Relaxed structures: Ag5Cu2In5

In Ag5Cu2In5, every In atom was replaced by Al or Sn. Each began in the structure of Ag5Cu2In5, and the atoms and the lattice relaxed within its symmetry.

Ag5Cu2Al5 (P3m1), held on the lattice of Ag5Cu2In5, relaxed in rev-vdW-DF2 (Quantum ESPRESSO) (doubtful: a control may not isolate what it is meant to, or may not be quite as described):
{"group": "P3m1", "cell": {"a": 3.072, "c": 28.588}, "sites": [["Ag", "1a", 0, 0, 0.6482], ["Ag", "1c", "2/3", "1/3", 0.4197], ["Ag", "1c", "2/3", "1/3", 0.5677], ["Ag", "1c", "2/3", "1/3", 0.7282], ["Ag", "1c", "2/3", "1/3", 0.9965], ["Al", "1a", 0, 0, 0.0709], ["Al", "1a", 0, 0, 0.3386], ["Al", "1a", 0, 0, 0.4949], ["Al", "1c", "2/3", "1/3", 0.1501], ["Al", "1c", "2/3", "1/3", 0.8617], ["Cu", "1a", 0, 0, 0.7993], ["Cu", "1a", 0, 0, 0.9242]]}
